Crystal record: MnNb2O7 (Cm)

The starting structure is that of TiNb2O7 (Cm), with Ti replaced by Mn.

Method
VASP relaxed the atoms and the lattice in PBE+U, with PBE PAW potentials (O, Mn_pv, Nb_pv), a 520 eV cutoff, Gaussian smearing of 0.05 eV, U = 3.9 eV on Mn d and 6×6×6 k-points along the computed cell's own vectors. r2SCAN was run once at that geometry, with no U, from the same starting spins. The spins are collinear and spin–orbit coupling is left out, so no moment has an orbital part. An atom's moment is the part within a sphere round it, so the atoms' moments needn't add up to the cell's. In a test, such moments on V to Ni lay typically 0.2 to 0.4 μB from measured ordered moments. In a test, a search of spin orders like the one below ended with antiparallel spins for three in four known antiferromagnets, and with parallel ones for seven in eight ferromagnets.

Computing times, on virtual CPUs of a shared Intel Xeon server
Method | k-points | Work | Runs | Total CPU time
PBE+U (VASP) | 6×6×6 | 1 cell of 30 atoms, relaxed | 8 | 38 h
r2SCAN (VASP) | 6×6×6 | 1 cell of 30 atoms, fixed geometry | 1 | 12 h
A total includes any relaxation, mostly from another method's geometry, and further runs for band edges, spin states, other properties or references, whose cells and meshes can differ.

In a metal, r2SCAN tends to overstate moments. The PBE+U formation energy is against the pure elements, each relaxed by the same method but with no U on Mn. It includes the fitted corrections of Wang et al. (2021) that the Materials Project uses: −0.687 eV for each O and −1.668 eV for each Mn. In a test on known compounds, such values lay typically 0.05 eV per atom from measured enthalpies, and over 0.18 in one case of ten. It doesn't show whether the crystal is stable against other compounds.

Results
Property | Method and value
Net spin moment of the 30-atom cell | PBE+U gives 2.67 μB, r2SCAN gives 2.79 μB
Formation energy | PBE+U gives −2.607 eV/atom
Volume | PBE+U gives 13.61 Å³ per atom

In PBE+U the state given has antiparallel spins that don't cancel, and no gap or one of under 0.1 eV. Its spins started with sizes of 5 μB on Mn. The crystal was first relaxed from a start with parallel spins, and two other patterns of signs were then tried at that geometry. The lower lay 3 meV per atom of Mn below the first state, so it was relaxed in its turn and is the one given. The first had parallel spins, with a net moment of 9.00 μB for this cell. So small a difference leaves the true order open. The relaxation kept the symmetry of the atoms and their starting spins. Any distortions of under 0.02 Å were then averaged out.

Structure
The crystal is monoclinic (Cm). Its 30-atom cell in extended XYZ format, in Å:
30
Lattice="0 -3.8756 0 -10.1893 1.9378 0.0339 -4.1073 1.9378 -10.3256" pbc="T T T"
O -4.007 0 -5.839
O -10.263 0 -4.415
O -9.971 1.938 -2.033
O -4.274 -1.938 -8.237
O -5.882 0 -3.926
O -8.42 0 -6.438
O -7.771 1.938 -8.5
O -6.553 -1.938 -1.903
O -1.99 0 -0.249
O -12.331 0 -10.126
O -10.096 1.938 -6.173
O -4.179 -1.938 -4.102
O -9.937 1.938 -10.262
O -4.178 -1.938 -0.092
O -2.017 0 -3.804
O -12.252 0 -6.36
O -4.164 0 -1.995
O -10.344 0 -8.21
O -8.177 1.938 -4.313
O -6.126 -1.938 -6.07
O -14.25 1.938 -10.265
Mn -3.875 0 -3.779
Mn -10.393 0 -6.401
Mn -3.814 0 -0.169
Nb -7.899 1.938 -6.698
Nb -6.395 -1.938 -3.692
Nb -10.35 1.938 -3.815
Nb -3.915 -1.938 -6.435
Nb -4.235 1.938 -10.322
Nb -10.497 0 -10.08

Spin moments in μB, in the same order of atoms:
PBE+U: −0.04 0.03 0.01 0.00 −0.04 0.04 −0.04 0.00 −0.03 −0.02 0.08 −0.10 −0.04 −0.21 −0.03 0.02 −0.26 0.01 −0.01 0.01 0.01 3.29 −3.19 3.18 0.00 0.01 0.02 −0.01 0.02 −0.01
r2SCAN: −0.02 0.01 0.01 0.00 −0.02 0.02 −0.02 0.01 0.02 −0.01 0.02 −0.04 −0.03 −0.01 0.01 −0.01 0.03 −0.04 −0.01 0.01 0.01 2.81 −2.90 2.85 0.00 0.01 0.02 −0.02 0.03 −0.01